Crystal record: Ba2MgZn3Si4 (P-4m2)

The starting structure is a calculated one from the Alexandria database (agm004521641).

We optimised the atoms and lattice with plane-wave r2SCAN in our DFT code, keeping the symmetry. For comparison we relaxed it with PBEsol (our DFT code), the hybrid HISS+SOC (our DFT code) and the machine-learned potential PET-OMAD-S.

Computing times, on virtual CPUs of a shared AMD EPYC server
Method | k-points | One run
r2SCAN (our DFT code) | 7×7×3 | 48 s on 1 CPU
r2SCAN (VASP) | 7×7×3 | not given
PBEsol (our DFT code) | 7×7×3 | 24 s on 1 CPU
rMS-RPBEl (VASP) | 7×7×3 | not given
r2SCAN+SOC (our DFT code) | 7×7×3 | 92 s on 1 CPU
HSE06 (our DFT code) | 7×7×3 | 2 min on 4 CPUs
HISS+SOC (our DFT code) | 7×7×3 | 2.2 min on 16 CPUs
PET-OMAD-S | n/a | under 1 s on 1 CPU
One run is the wall time to compute the 10-atom cell from scratch, at fixed geometry with those k-points, plus any analysis of its bands, orbitals and charges, which differs between methods.

HISS+SOC tends to make a metal's bands too wide and its moments too large, so a GGA is often nearer to measurement. HISS is a doubly range-separated hybrid on PBE, with exact exchange only at middle range. The density of states is a broadened average over interpolated bands, and can be 20% or more from the value at the Fermi level itself.

The crystal is tetragonal (P-4m2). Its primitive cell in extended XYZ format, in Å:
10
Lattice="4.4518 0 0 0 4.4518 0 0 0 10.7818" pbc="T T T"
Mg 0 0 0
Si 2.226 2.226 5.391
Si 0 0 5.391
Si 0 2.226 9.294
Si 2.226 0 1.488
Zn 2.226 2.226 0
Zn 0 2.226 6.739
Zn 2.226 0 4.043
Ba 0 2.226 2.761
Ba 2.226 0 8.02

At 0 K, PBEsol finds no imaginary vibration at the zone centre.

Formation energy (eV/atom): r2SCAN gives −0.310, PBEsol gives −0.319, PET-OMAD-S gives −0.308
Bulk modulus (GPa): PBEsol gives 64, PET-OMAD-S gives 60
Density of states within 0.4 eV of E_F (states/eV per atom): r2SCAN gives 0.24, PBEsol gives 0.26, HISS+SOC gives 0.17